Computed properties of Li2CaSi2O6 (R-3)

This crystal was modelled from Li2MgSi2O6 (R-3; itself made from Na2MgC2O6 by substitution) by replacing Mg by Ca.

Method
Structure relaxed by PBE in the program Quantum ESPRESSO. Also run on that structure: rSCAN (VASP). Relaxed separately: the machine-learned potential MACE-MPA-0.

Computing times, on virtual CPUs of a shared server
Method | k-points | One run
PBE (Quantum ESPRESSO) | 7×7×7 | 2.9 min on 2 CPUs
rSCAN (VASP) | 7×7×7 | not given
MACE-MPA-0 | n/a | under 1 s on 1 CPU
One run is the wall time to compute the 11-atom cell from scratch, at fixed geometry with those k-points, plus any analysis of its bands, orbitals and charges, which differs between methods.

A machine-learned potential finds that this structure, once disturbed, distorts and gains at least 225 meV per atom. In PBE, the valence edge lies off the points of symmetry and was only roughly located, which at times puts the hole mass 10% or more off.

Properties
Band gap (eV): PBE gives 3.23, rSCAN gives 3.73
Formation energy (eV/atom): PBE gives −2.452, MACE-MPA-0 gives −2.574
Volume per atom (Å³): PBE gives 13.47, MACE-MPA-0 gives 13.78
Bulk modulus (GPa): MACE-MPA-0 gives 36
Harmonic-mean electron mass (m_e): PBE gives 0.516
Harmonic-mean hole mass (m_e): PBE gives 3.77

In PBE the gap is indirect; the valence edge is mainly O p. Local-orbital LDA in the program SIESTA disagrees on the volume per atom, giving 11.20 Å³. The force field rigid-ion Morse has no result, as it relaxes the crystal to another structure.

Stability
At 0 K, MACE-MPA-0 finds no imaginary vibration in a supercell of 44 atoms.

Structure
{"space_group": "R-3 (No. 148, hexagonal axes)", "abc_angstrom": [5.333, 5.333, 18.053], "angles": [90, 90, 120], "sites": [["Li", "6c", 0, 0, 0.2238], ["O", "18f", 0.0317, 0.3736, 0.0781], ["Ca", "3a", 0, 0, 0], ["Si", "6c", 0, 0, 0.4106]]}

Li has 3 O at 1.93 Å; Ca has 6 O at 2.38 Å; Si has 3 O at 1.59 Å.